Relaxed structures from a DFT study of As on Mg's site in MgAl2O4 (Fd-3m)

They can include metastable forms and reference structures, such as a clean host or a free molecule. Learned potentials proposed many of the starting structures, and made any amorphous part.

A periodic cell (Al52AsMg25O104, charge -1), relaxed in r2SCAN:
182
Lattice="12.1271 4.0424 0 4.0424 0 12.1271 0 -12.1271 4.0424" pbc="T T T"
Mg 9.079 1.002 0.996
O 1.903 -2.231 1.901
O 9.97 -2.114 1.888
O 4.245 0.115 1.9
O 12.213 0.068 1.901
Al 2.015 -4.077 2.013
Al 8.075 -2.02 2.013
Al 6.09 0.007 2.015
Al 12.105 1.957 2.046
O 3.931 -4.173 2.118
O 6.178 -1.906 2.118
O 7.975 -0.11 2.132
O 10.176 2.087 2.151
Mg 2.915 -0.899 2.915
Mg 7.07 -5.042 3.023
Mg 11.091 -1.032 3.034
O 11.889 -5.826 3.805
O 6.172 -8.194 3.923
O 3.933 -5.948 3.93
O 2.122 -4.169 3.927
O 10.151 -4.091 3.9
O 7.955 -1.907 3.928
O 6.18 -0.1 3.932
Al 8.083 -8.077 4.031
Al 2.02 -6.069 4.039
Al 10.108 -6.042 4.019
Al 4.023 -4.021 4.02
Al 12.105 -4.045 4.019
Al 6.032 -2.003 4.02
Al 8.078 -0.009 4.05
O 11.997 2.085 3.974
O 8.179 -6.17 4.143
O 5.935 -3.916 4.135
O 4.111 -2.097 4.113
Al 10.087 2.004 4.054
O 4.162 -10.225 4.158
O 1.915 -7.955 4.159
O 9.972 -7.977 4.152
O 12.235 -2.124 4.151
O 1.903 0.113 4.249
O 9.983 0.093 4.164
O 8.181 1.899 4.168
Mg 5.062 -7.062 5.039
Mg 9.073 -3.011 5.054
Mg 5.062 0.995 5.071
Mg 13.155 0.995 5.062
As 1.345 -11.455 5.387
O 5.989 -10.197 5.944
O 4.14 -3.917 5.934
O 5.933 -2.123 5.933
O 8.171 -7.974 5.951
O 1.915 -6.155 5.957
O 9.97 -6.178 5.952
Al 8.079 -6.057 6.047
Al 6.052 -4.034 6.048
O 12.244 -3.909 5.955
Al 4.02 -2.005 6.037
O 8.187 0.101 5.964
O 9.983 1.897 5.969
Al 4.1 -10.088 6.088
Al 10.06 -8.095 6.069
Al 2.032 -8.044 6.073
Al 12.126 -2.02 6.057
Al 10.103 -0.006 6.068
Al 8.076 2.016 6.071
O 3.976 -8.16 6.194
O 6.169 -5.941 6.163
O 7.961 -4.146 6.159
O 2.119 -1.913 6.19
O 10.215 -1.91 6.169
O 3.928 -0.103 6.189
O 12.019 -0.111 6.176
O 2.234 -9.868 6.277
O 11.883 -8.302 6.278
Mg 11.149 -5.087 7.03
Mg 7.08 -9.091 7.093
Mg 3.04 -5.042 7.072
Mg 7.069 -1.03 7.067
O 3.975 -9.981 8.015
O 2.153 -8.162 8.016
O 10.174 -8.22 8.014
O 7.968 -5.953 7.961
O 6.171 -4.148 7.957
O 3.931 -1.912 7.964
O 12.021 -1.908 7.973
O 10.221 -0.115 7.973
Al 2.048 -10.089 8.145
Al 4.054 -8.068 8.095
Al 12.105 -8.116 8.143
Al 6.064 -6.054 8.078
Al 8.093 -4.05 8.061
Al 10.116 -2.036 8.069
Al 4.041 0.001 8.089
Al 12.13 0 8.08
Al 14.154 2.023 8.093
O 5.965 -7.961 8.204
O 4.161 -6.155 8.199
O 12.245 -6.186 8.204
O 10.011 -3.954 8.166
O 8.208 -2.148 8.17
O 5.959 0.105 8.175
O 14.042 0.115 8.194
O 12.239 1.912 8.197
Mg 9.076 -7.069 9.099
Mg 5.045 -3.041 9.075
Mg 13.13 -3.023 9.104
Mg 9.106 1.015 9.079
O 4.16 -7.96 10.005
O 12.213 -7.971 10.033
O 5.958 -6.165 9.993
O 14.028 -6.155 10.035
O 8.205 -3.95 9.967
O 10.007 -2.15 9.97
O 4.16 0.104 9.976
O 12.241 0.117 9.988
O 14.049 1.925 10.004
Al 6.066 -8.078 10.109
Al 14.14 -8.082 10.137
Al 4.04 -6.054 10.102
Al 12.116 -6.061 10.111
Al 10.107 -4.055 10.085
Al 8.097 -2.038 10.081
Al 6.075 -0.011 10.062
Al 14.15 0.012 10.102
Al 12.133 2.029 10.103
O 6.172 -9.993 10.22
O 7.971 -8.194 10.222
O 10.205 -5.959 10.21
O 12.007 -4.154 10.207
O 3.929 -4.146 10.208
O 6.197 -1.957 10.175
O 14.252 -1.897 10.207
O 8.019 -0.136 10.175
O 10.217 2.132 10.206
Mg 3.037 -9.074 11.133
Mg 11.099 -9.109 11.128
Mg 7.092 -5.059 11.101
Mg 11.115 -1.016 11.084
Mg 15.185 3.066 11.142
O 6.281 -0.218 11.884
O 7.972 -9.996 12.017
O 6.172 -8.19 12.013
O 14.253 -8.197 12.025
O 11.997 -5.95 12.012
O 3.92 -5.949 12
O 10.203 -4.157 12.003
O 8.019 -1.959 11.992
O 14.25 -0.104 12.005
O 12.018 2.137 12.006
Al 6.056 -10.102 12.129
Al 8.076 -8.09 12.135
Al 10.098 -6.064 12.124
Al 4.032 -4.049 12.117
Al 12.112 -4.036 12.116
Al 6.091 -2.083 12.104
Al 14.133 -2.014 12.115
Al 8.145 -0.03 12.104
O 4.152 -10.215 12.23
O 9.985 -7.978 12.24
O 8.191 -6.182 12.239
O 5.945 -3.972 12.214
O 14.013 -3.912 12.212
O 4.159 -2.143 12.243
O 12.22 -2.121 12.218
O 10.033 0.117 12.213
Mg 5.053 -7.054 13.112
Mg 13.113 -7.077 13.119
Mg 9.106 -3.047 13.15
O 5.959 -10.223 14.017
O 8.182 -7.989 14.049
O 9.991 -6.177 14.037
O 12.208 -3.918 14.015
Al 10.096 -8.088 14.147
Al 14.131 -4.031 14.13
Al 4.023 -10.086 14.152
O 12.007 -8.193 14.248
O 3.902 -8.134 14.193
Al 8.083 -6.076 14.155
O 14.197 -5.926 14.195
O 6.174 -5.965 14.252
Mg 7.039 -9.123 15.187
Al 10.113 -10.101 16.159

A periodic cell (Al52AsMg25O104, atomic moments summing to 0.6 μB), relaxed in r2SCAN:
182
Lattice="12.1271 4.0424 0 4.0424 0 12.1271 0 -12.1271 4.0424" pbc="T T T"
Mg 9.081 1.005 1
O 1.9 -2.159 1.898
O 9.986 -2.123 1.905
O 4.18 0.12 1.898
O 12.226 0.085 1.907
Al 2.02 -4.056 2.018
Al 8.082 -2.022 2.02
Al 6.076 0 2.02
Al 12.098 1.96 2.038
O 3.929 -4.153 2.123
O 6.173 -1.907 2.125
O 7.974 -0.11 2.132
O 10.186 2.104 2.147
Mg 7.074 -5.048 3.03
Mg 2.999 -0.977 2.999
Mg 11.103 -1.026 3.04
O 6.17 -8.194 3.927
O 3.932 -5.944 3.929
O 11.959 -5.895 3.875
O 2.125 -4.153 3.925
O 10.193 -4.127 3.923
O 7.964 -1.909 3.931
O 6.172 -0.105 3.929
Al 8.081 -8.077 4.033
Al 2.02 -6.06 4.037
Al 10.111 -6.057 4.037
Al 4.035 -4.032 4.033
Al 12.124 -4.049 4.038
Al 6.051 -2.015 4.033
Al 8.08 -0.005 4.046
O 12.004 2.11 3.953
O 8.187 -6.171 4.149
O 5.945 -3.924 4.142
O 4.135 -2.115 4.136
Al 10.088 2.008 4.056
O 4.155 -10.221 4.157
O 1.924 -7.959 4.163
O 9.981 -7.982 4.159
O 12.24 -2.127 4.154
O 1.899 0.121 4.182
O 9.989 0.103 4.16
O 8.184 1.905 4.162
Mg 5.061 -7.057 5.041
Mg 9.089 -3.023 5.051
Mg 5.062 1.004 5.066
Mg 13.144 1 5.061
As 1.284 -11.391 5.325
O 5.978 -10.208 5.95
O 4.146 -3.921 5.944
O 5.944 -2.124 5.942
O 8.169 -7.974 5.952
O 9.98 -6.18 5.961
O 1.916 -6.148 5.956
O 12.249 -3.916 5.964
O 8.192 0.108 5.957
O 9.988 1.905 5.963
Al 4.103 -10.079 6.08
Al 10.046 -8.093 6.072
Al 2.033 -8.026 6.075
Al 8.079 -6.055 6.055
Al 6.059 -4.034 6.055
Al 4.034 -2.013 6.053
Al 12.124 -2.016 6.061
Al 10.104 -0.004 6.069
O 2.202 -9.884 6.245
O 11.904 -8.265 6.247
O 3.963 -8.166 6.189
O 6.17 -5.942 6.168
O 7.97 -4.146 6.166
O 2.123 -1.908 6.175
O 10.216 -1.91 6.172
O 3.924 -0.104 6.175
O 12.016 -0.108 6.175
Mg 7.075 -9.091 7.091
Mg 11.129 -5.063 7.053
Mg 3.039 -5.038 7.078
Mg 7.078 -1.023 7.064
O 3.955 -9.985 7.995
O 2.149 -8.167 8.004
O 10.185 -8.212 8.003
O 7.971 -5.95 7.968
O 6.173 -4.146 7.966
O 3.93 -1.91 7.966
O 12.02 -1.906 7.975
O 10.219 -0.111 7.975
Al 2.039 -10.078 8.148
Al 4.055 -8.066 8.098
Al 12.098 -8.102 8.146
Al 6.066 -6.053 8.081
Al 8.09 -4.045 8.072
Al 10.113 -2.026 8.077
Al 4.038 0.003 8.083
Al 12.129 0.002 8.083
Al 14.15 2.025 8.088
O 5.96 -7.964 8.202
O 4.157 -6.159 8.199
O 12.243 -6.18 8.198
O 10.005 -3.941 8.183
O 8.205 -2.139 8.18
O 5.957 0.108 8.169
O 14.041 0.117 8.197
O 12.238 1.914 8.196
Mg 9.081 -7.064 9.101
Mg 5.045 -3.037 9.08
Mg 13.132 -3.019 9.105
Mg 9.103 1.019 9.081
O 4.156 -7.964 10.003
O 12.226 -7.972 10.022
O 5.955 -6.167 9.995
O 14.035 -6.165 10.024
O 8.203 -3.943 9.984
O 10.007 -2.141 9.986
Al 6.076 -0.01 10.046
O 4.163 0.099 9.982
O 12.24 0.116 9.994
O 14.042 1.919 9.999
Al 8.078 -10.106 10.112
Al 6.066 -8.078 10.11
Al 14.145 -8.084 10.121
Al 4.041 -6.056 10.106
Al 12.121 -6.059 10.116
Al 10.11 -4.048 10.096
Al 8.1 -2.036 10.084
Al 14.149 0.009 10.106
Al 12.13 2.027 10.104
O 6.171 -9.989 10.217
O 7.973 -8.191 10.22
O 10.216 -5.956 10.215
O 12.017 -4.155 10.215
O 3.931 -4.146 10.217
O 6.192 -1.94 10.186
O 14.256 -1.902 10.216
O 8.006 -0.128 10.186
O 10.215 2.133 10.213
Mg 3.039 -9.082 11.133
Mg 11.104 -9.103 11.128
Mg 7.085 -5.06 11.107
Mg 11.125 -1.016 11.1
Mg 15.167 3.05 11.125
O 6.248 -0.182 11.903
O 7.972 -9.993 12.016
O 6.173 -8.188 12.017
O 14.254 -8.194 12.019
O 12.008 -5.951 12.018
O 3.926 -5.949 12.011
O 10.214 -4.155 12.011
O 7.998 -1.934 12.002
O 14.256 -0.106 12.016
O 12.015 2.137 12.01
Al 6.06 -10.099 12.125
Al 8.081 -8.084 12.131
Al 10.101 -6.063 12.129
Al 4.034 -4.049 12.121
Al 12.123 -4.039 12.127
Al 6.081 -2.082 12.097
Al 14.143 -2.019 12.125
Al 8.147 -0.018 12.097
O 4.154 -10.216 12.234
O 9.991 -7.975 12.24
O 8.193 -6.174 12.239
O 5.95 -3.956 12.227
O 14.03 -3.925 12.23
O 4.158 -2.131 12.243
O 12.231 -2.127 12.232
O 10.022 0.114 12.227
Mg 5.051 -7.065 13.13
Mg 13.129 -7.072 13.133
Mg 9.106 -3.042 13.143
O 5.964 -10.224 14.024
O 8.188 -7.976 14.042
O 9.993 -6.173 14.04
O 12.226 -3.926 14.032
Al 10.099 -8.084 14.147
Al 8.084 -6.065 14.15
Al 14.143 -4.037 14.144
Al 4.039 -10.102 14.156
O 3.925 -8.169 14.235
O 14.235 -5.944 14.234
O 12.011 -8.193 14.253
O 6.174 -5.953 14.254
Mg 7.058 -9.102 15.167
Al 10.115 -10.098 16.162

A periodic cell (Al52AsMg25O104, charge +2, atomic moments summing to 0.9 μB), relaxed in r2SCAN:
182
Lattice="12.1271 4.0424 0 4.0424 0 12.1271 0 -12.1271 4.0424" pbc="T T T"
Mg 9.107 1.011 1.007
O 10.014 -2.154 1.925
O 1.905 -2.13 1.901
O 4.151 0.112 1.905
O 12.241 0.088 1.906
Al 2.031 -4.065 2.025
Al 8.097 -2.031 2.03
Al 6.094 -0.013 2.028
Al 12.133 1.948 2.012
O 3.929 -4.155 2.13
O 6.181 -1.913 2.13
O 7.997 -0.114 2.131
O 10.249 2.163 2.111
Mg 7.054 -5.051 3.029
Mg 3.041 -1.023 3.042
Mg 11.112 -1.013 3.034
O 6.163 -8.202 3.936
O 3.928 -5.954 3.935
O 2.129 -4.144 3.928
O 7.987 -1.913 3.935
O 6.184 -0.107 3.927
O 12.039 2.165 3.897
Al 8.063 -8.089 4.036
Al 2.03 -6.045 4.042
O 12.065 -6.014 3.98
O 10.252 -4.188 3.956
Al 4.048 -4.04 4.045
Al 6.072 -2.023 4.045
Al 8.099 0.001 4.039
Al 10.115 2.026 4.039
Al 10.034 -6.07 4.051
Al 12.135 -3.974 4.054
O 1.903 0.117 4.146
O 10.016 0.126 4.144
O 8.216 1.921 4.137
O 4.148 -10.227 4.16
O 1.906 -7.982 4.164
O 9.999 -7.968 4.159
O 8.173 -6.173 4.157
O 5.954 -3.931 4.155
O 4.158 -2.13 4.151
O 12.241 -2.115 4.16
Mg 5.053 1.005 5.044
As 1.017 -11.116 5.057
Mg 5.047 -7.074 5.055
Mg 9.1 -3.038 5.056
Mg 13.137 1.018 5.053
O 8.208 0.121 5.941
O 10.011 1.927 5.94
O 5.974 -10.223 5.952
O 8.175 -7.97 5.952
O 1.909 -6.154 5.957
O 9.999 -6.177 5.951
O 4.151 -3.929 5.953
O 12.242 -3.937 5.954
O 5.956 -2.128 5.952
Al 4.114 -10.113 6.062
O 2.098 -10.027 6.144
O 12.059 -8.151 6.117
Al 10.034 -8.078 6.058
Al 2.018 -8.014 6.066
Al 8.06 -6.052 6.075
Al 6.059 -4.037 6.066
Al 4.046 -2.025 6.06
Al 12.118 -1.997 6.078
Al 10.111 0.009 6.064
Al 14.15 4.034 6.084
O 3.905 -8.225 6.158
O 6.163 -5.952 6.176
O 7.976 -4.151 6.179
O 2.129 -1.907 6.175
O 10.215 -1.908 6.173
O 3.927 -0.109 6.165
O 12.018 -0.099 6.176
Mg 7.088 -1.009 7.05
Mg 7.075 -9.097 7.081
Mg 3.036 -5.035 7.079
Mg 11.098 -5.035 7.094
O 3.904 -10.015 7.947
O 10.249 -8.175 7.941
O 2.114 -8.224 7.951
O 7.973 -5.955 7.978
O 6.169 -4.151 7.98
O 3.935 -1.909 7.974
O 12.013 -1.911 7.978
O 10.212 -0.105 7.977
Al 4.04 -8.088 8.081
Al 6.055 -6.064 8.083
Al 8.075 -4.036 8.095
Al 10.098 -2.011 8.092
Al 4.04 -0.011 8.064
Al 12.127 0.005 8.093
Al 14.148 2.014 8.09
Al 2.016 -10.109 8.157
Al 12.131 -8.078 8.156
O 5.94 -7.984 8.18
O 4.139 -6.187 8.184
O 12.24 -6.177 8.193
O 9.984 -3.92 8.209
O 8.182 -2.117 8.209
O 5.957 0.11 8.17
O 14.038 0.109 8.199
O 12.24 1.912 8.201
Mg 9.101 -7.073 9.094
Mg 5.051 -3.03 9.098
Mg 13.135 -3.033 9.094
Mg 9.092 1.011 9.1
O 4.143 -7.991 9.979
O 12.235 -7.973 10.016
O 5.944 -6.186 9.986
O 14.033 -6.177 10.016
O 8.181 -3.92 10.011
O 9.984 -2.119 10.013
Al 6.061 0.003 10.031
O 4.161 0.112 9.997
O 12.24 0.106 10.002
O 14.041 1.905 10
Al 8.095 -10.1 10.095
Al 6.063 -8.09 10.095
Al 4.037 -6.076 10.1
Al 12.115 -6.054 10.132
Al 10.101 -4.035 10.119
Al 8.082 -2.018 10.111
Al 14.148 -0.009 10.107
Al 12.132 2.016 10.105
O 6.178 -9.998 10.196
O 7.977 -8.194 10.207
O 10.215 -5.95 10.218
O 3.936 -4.162 10.216
O 12.019 -4.151 10.222
O 6.156 -1.882 10.245
O 14.258 -1.923 10.219
O 7.944 -0.092 10.249
O 10.217 2.127 10.221
Mg 3.033 -9.091 11.116
Mg 11.114 -9.1 11.137
Mg 7.073 -5.079 11.106
Mg 11.142 -1.025 11.122
Mg 15.15 3.02 11.107
O 7.977 -10 12.01
O 6.17 -8.203 12.009
O 14.263 -8.194 12.027
O 3.935 -5.977 12.017
O 12.017 -5.954 12.03
O 10.215 -4.15 12.025
O 7.942 -1.881 12.037
O 14.265 -0.122 12.024
O 12.026 2.135 12.021
Al 6.076 -10.102 12.097
Al 8.087 -8.084 12.121
Al 10.1 -6.064 12.134
Al 4.037 -4.075 12.116
Al 12.128 -4.048 12.14
Al 6.058 -2.098 12.128
Al 14.154 -2.036 12.132
O 6.118 -0.07 12.057
Al 8.158 0.001 12.133
Al 10.126 2.022 12.12
O 4.159 -10.221 12.217
O 9.994 -7.975 12.239
O 8.191 -6.177 12.237
O 5.953 -3.959 12.236
O 4.158 -2.136 12.24
O 10.02 0.106 12.24
O 14.05 -3.952 12.257
O 12.251 -2.146 12.252
Mg 5.058 -7.089 13.141
Mg 13.138 -7.076 13.147
Mg 9.092 -3.03 13.141
O 5.951 -10.225 14.039
O 8.192 -7.979 14.034
O 9.991 -6.178 14.042
Al 4.052 -10.116 14.077
Al 10.102 -8.086 14.144
Al 8.088 -6.069 14.147
O 12.253 -3.948 14.057
Al 14.154 -4.053 14.156
O 3.956 -8.233 14.296
O 12.016 -8.195 14.265
O 6.171 -5.965 14.265
O 14.293 -5.976 14.293
Mg 7.085 -9.088 15.15

A periodic cell (Al24AsMg11O48, charge +3), relaxed in HSE06:
84
Lattice="-8.0847 -4.0424 4.0424 -4.0424 4.0424 8.0847 -4.0424 8.0847 -4.0424" pbc="T T T"
Al -4.02 5.94 -2.036
O -5.885 6.213 -1.951
O -4.101 6.229 -0.176
O -5.892 8.004 -0.169
Al -2.111 1.99 0.018
O -10.134 4.063 0.039
Al -7.985 4.067 0.008
Al -6.021 6.085 -0.031
O -3.952 1.895 0.12
O -6.134 4.181 0.088
O -7.95 5.967 0.092
Mg -7.09 1.009 1.029
As -11.114 5.053 1.008
Mg -7.072 9.094 1
O -3.957 0.107 1.91
O -10.21 1.864 1.913
O -2.126 1.892 1.901
O -7.964 4.179 1.887
O -6.129 5.972 1.872
Al -2.114 0.008 2.001
Al -4.062 2.023 2.025
Al -6.029 4.047 2.013
O -12.084 4.064 1.989
O -10.135 6.039 1.986
Al -7.98 6.058 1.99
O -5.963 2.147 2.124
O -4.138 3.929 2.107
O -8.242 7.923 2.096
O -8.166 -0.178 2.184
Mg -5.071 -1.001 3.023
Mg -9.096 3.057 3.026
Mg -5.026 7.048 3.028
O -4.153 2.133 3.925
O -5.941 3.959 3.912
O -8.253 6.133 3.87
O -10.026 7.923 3.88
O -9.939 -0.178 3.957
Al -6.06 2.06 4.028
Al -4.038 4.033 4.01
Al -8.1 8.031 4.023
O -8.052 -2.057 4.07
Al -8.07 0.105 4.053
O -7.976 1.952 4.146
Al -12.114 4.067 4.137
Al -10.133 6.058 4.143
O -6.185 0.124 4.156
O -10.236 4.18 4.158
O -12.03 5.968 4.173
O -6.176 8.121 4.161
O -7.967 9.949 4.156
Mg -11.093 1.009 5.032
Mg -7.072 5.051 5.05
Mg -11.123 9.094 5.051
O -7.966 0.123 5.938
O -6.179 1.951 5.944
O -7.962 8.12 5.947
Al -6.08 0.109 6.042
O -3.917 4.149 5.951
O -12.034 4.181 5.988
O -10.251 5.972 5.994
Al -8.094 2.06 6.063
Al -10.11 4.047 6.094
Al -12.154 6.084 6.101
Al -6.04 8.022 6.083
O -9.998 2.147 6.16
O -8.21 3.959 6.181
O -5.893 6.119 6.23
O -14.074 6.213 6.237
O -12.291 8.004 6.231
Mg -9.1 -1.001 7.052
Mg -5.049 3.031 7.074
Mg -9.094 7.047 7.097
O -8.197 2.133 7.969
O -10.016 3.929 7.985
O -12.298 6.229 8.021
Al -10.098 2.022 8.06
Al -8.112 4.033 8.084
Al -14.159 5.941 8.103
O -10.212 0.107 8.165
O -12.002 1.896 8.171
O -6.171 4.149 8.206
Al -10.122 0.008 10.007
O -10.221 1.891 9.996
Al -12.104 1.991 10.012

A periodic cell (Al24AsMg11O48, charge +2, net moment 1 μB), relaxed in HSE06:
84
Lattice="-8.0847 -4.0424 4.0424 -4.0424 4.0424 8.0847 -4.0424 8.0847 -4.0424" pbc="T T T"
Al -4.029 5.991 -2.027
O -5.915 6.197 -1.929
O -10.06 3.982 -0.054
O -4.122 6.207 -0.146
O -5.916 7.992 -0.143
Al -2.08 2.006 0.009
Al -8.018 4.057 0.004
Al -6.038 6.077 -0.016
O -3.94 1.904 0.115
O -6.151 4.171 0.1
O -7.965 5.963 0.103
Mg -7.08 1.011 1.019
As -11.108 5.058 1.015
Mg -7.068 9.098 1.004
O -3.941 0.113 1.907
O -10.21 1.893 1.912
O -2.122 1.9 1.904
O -7.973 4.173 1.897
O -6.146 5.965 1.889
Al -2.08 0.005 2.009
Al -4.053 2.026 2.022
Al -6.042 4.045 2.019
Al -8.013 6.067 2.011
O -5.958 2.141 2.127
O -4.142 3.931 2.117
O -12.177 3.981 2.063
O -10.033 6.143 2.088
O -8.21 7.954 2.118
O -8.176 -0.147 2.162
Mg -5.056 -0.998 3.022
Mg -9.086 3.043 3.036
Mg -5.034 7.062 3.03
O -9.959 -0.147 3.946
O -4.148 2.133 3.926
O -5.945 3.949 3.921
O -8.217 6.158 3.905
O -10.002 7.954 3.912
O -8.131 -1.981 3.989
Al -8.073 0.066 4.048
Al -6.055 2.045 4.032
Al -4.041 4.038 4.023
Al -8.085 8.061 4.036
Al -12.117 4.057 4.104
O -10.225 4.172 4.149
Al -10.111 6.067 4.108
O -6.177 0.114 4.158
O -7.968 1.93 4.154
O -12.018 5.963 4.157
O -6.168 8.159 4.161
O -7.964 9.977 4.157
Mg -11.102 1.01 5.042
Mg -7.068 5.053 5.054
Mg -11.118 9.098 5.054
O -7.964 0.114 5.944
O -6.175 1.932 5.946
O -12.021 4.172 5.971
O -3.921 4.152 5.953
O -10.233 5.965 5.975
O -7.961 8.159 5.954
Al -6.064 0.072 6.058
Al -8.088 2.045 6.067
Al -10.103 4.045 6.08
Al -12.137 6.077 6.084
Al -6.046 8.053 6.075
O -9.994 2.141 6.164
O -8.201 3.949 6.176
O -5.915 6.147 6.206
O -14.051 6.197 6.206
O -12.265 7.993 6.206
Mg -9.1 -0.998 7.065
Mg -5.052 3.028 7.069
Mg -9.092 7.062 7.087
O -8.195 2.133 7.973
O -10.004 3.931 7.98
O -12.268 6.207 8
Al -10.099 2.026 8.069
Al -8.099 4.038 8.081
Al -14.149 5.991 8.093
O -10.215 0.112 8.18
O -12.007 1.903 8.181
O -6.168 4.152 8.2
Al -10.112 0.005 10.041
O -10.218 1.9 10
Al -12.113 2.006 10.041

A periodic cell (Al24AsMg11O48, charge +1), relaxed in HSE06:
84
Lattice="-8.0847 -4.0424 4.0424 -4.0424 4.0424 8.0847 -4.0424 8.0847 -4.0424" pbc="T T T"
Al -4.046 6.016 -2.016
O -5.951 6.171 -1.911
O -9.978 3.91 -0.132
O -4.15 6.174 -0.114
O -5.951 7.973 -0.115
Al -2.065 2.024 -0.009
Al -8.039 4.034 -0.009
Al -6.058 6.064 -0.003
O -3.941 1.905 0.11
O -6.163 4.154 0.108
O -7.977 5.947 0.111
Mg -7.067 1.009 1.007
As -11.114 5.053 1.009
Mg -7.074 9.097 1.004
O -3.94 0.11 1.908
O -10.219 1.911 1.903
O -2.126 1.902 1.903
O -7.977 4.159 1.901
O -6.163 5.952 1.905
Al -2.065 -0.008 2.022
Al -4.046 2.022 2.02
Al -6.056 4.038 2.021
Al -8.04 6.07 2.025
O -8.195 -0.111 2.127
O -5.953 2.132 2.13
O -12.254 3.909 2.145
O -4.151 3.926 2.128
O -8.191 7.975 2.129
O -9.972 6.196 2.15
Mg -5.053 -1.009 3.026
Mg -9.091 3.032 3.031
Mg -5.047 7.069 3.029
O -8.216 -1.891 3.907
O -9.995 -0.112 3.928
O -4.153 2.132 3.927
O -5.948 3.933 3.926
O -8.193 6.172 3.93
O -9.994 7.975 3.93
Al -8.089 0.044 4.033
Al -6.06 2.026 4.036
Al -4.043 4.038 4.033
Al -8.084 8.079 4.038
Al -12.131 4.036 4.084
O -10.221 4.159 4.147
O -12.011 5.949 4.145
Al -10.098 6.07 4.083
O -6.178 0.105 4.153
O -7.972 1.921 4.151
O -6.173 8.181 4.151
O -7.967 9.995 4.155
Mg -7.072 5.045 5.05
Mg -11.118 9.097 5.049
Mg -11.115 1.009 5.055
O -7.968 0.104 5.945
O -6.175 1.921 5.948
O -7.972 8.181 5.95
O -12.015 4.154 5.96
O -3.924 4.154 5.955
O -10.217 5.952 5.96
Al -6.056 0.046 6.066
Al -8.087 2.025 6.063
Al -10.102 4.038 6.067
Al -12.126 6.063 6.064
Al -6.061 8.078 6.063
O -9.992 2.133 6.169
O -8.197 3.933 6.174
O -14.034 6.172 6.171
O -5.951 6.17 6.171
O -12.236 7.973 6.172
Mg -9.097 -1.009 7.07
Mg -5.053 3.029 7.069
Mg -9.093 7.069 7.076
O -8.195 2.13 7.97
O -9.994 3.927 7.972
O -12.236 6.173 7.973
Al -10.101 2.022 8.076
Al -8.088 4.036 8.08
Al -14.139 6.016 8.076
O -10.216 0.11 8.182
O -12.012 1.907 8.182
O -6.167 4.154 8.197
O -10.219 1.902 9.998
Al -10.099 -0.008 10.057
Al -12.131 2.025 10.057

A periodic cell (Al24AsMg11O48, net moment 1 μB), relaxed in HSE06:
84
Lattice="-8.0847 -4.0424 4.0424 -4.0424 4.0424 8.0847 -4.0424 8.0847 -4.0424" pbc="T T T"
Al -4.068 6.013 -2.009
O -5.981 6.152 -1.898
O -9.935 3.874 -0.222
O -4.162 6.16 -0.098
O -5.98 7.96 -0.091
Al -2.012 2.022 -0.005
Al -8.034 4.025 -0.03
Al -6.07 6.061 -0.001
O -3.935 1.905 0.112
O -6.16 4.153 0.104
O -7.985 5.943 0.116
Mg -7.065 1.01 1.009
Mg -7.087 9.109 0.993
As -10.838 4.772 1.285
O -3.958 0.102 1.916
O -10.23 1.892 1.892
O -2.149 1.899 1.914
O -7.953 4.163 1.896
O -6.162 5.957 1.907
Al -2.079 -0.011 2.028
Al -4.049 2.024 2.016
Al -6.056 4.043 2.018
Al -8.038 6.09 2.031
O -8.203 -0.093 2.102
O -5.954 2.141 2.121
O -4.156 3.935 2.125
O -8.178 8.002 2.138
O -12.344 3.874 2.187
O -9.944 6.284 2.179
Mg -5.086 -1.024 3.045
Mg -9.125 3.057 2.997
Mg -5.045 7.067 3.038
O -8.25 -1.851 3.873
O -10.02 -0.093 3.919
O -4.162 2.14 3.92
O -5.954 3.94 3.919
O -8.186 6.181 3.937
O -9.985 8.002 3.945
Al -8.094 0.002 4.029
Al -6.075 2.036 4.028
Al -4.044 4.044 4.031
Al -8.084 8.093 4.039
O -7.985 1.931 4.138
Al -12.153 4.025 4.088
O -12.006 5.943 4.137
Al -10.091 6.09 4.085
O -6.178 8.183 4.139
O -6.175 0.137 4.152
O -10.227 4.164 4.169
O -7.966 10.006 4.156
Mg -7.075 5.045 5.047
Mg -11.129 9.109 5.035
Mg -11.114 1.01 5.058
O -7.97 0.137 5.948
O -6.173 1.944 5.949
O -3.919 4.145 5.931
O -7.983 8.184 5.945
Al -8.094 2.036 6.048
O -12.019 4.153 5.962
O -10.216 5.957 5.96
Al -6.059 0.064 6.063
Al -10.105 4.043 6.067
Al -12.124 6.061 6.052
O -14.021 6.152 6.142
O -12.213 7.96 6.143
Al -6.062 8.074 6.06
O -10.002 2.141 6.169
O -8.203 3.94 6.168
O -5.972 6.175 6.151
Mg -9.078 -1.024 7.037
Mg -5.04 3.062 7.082
Mg -9.085 7.067 7.077
O -8.202 2.14 7.96
O -9.997 3.935 7.967
O -12.221 6.16 7.96
Al -10.106 2.024 8.074
Al -8.091 4.044 8.078
Al -14.131 6.013 8.055
O -10.207 0.102 8.164
O -12.01 1.906 8.188
O -6.192 4.146 8.203
Al -10.094 -0.011 10.043
O -10.208 1.899 9.973
Al -12.128 2.022 10.111
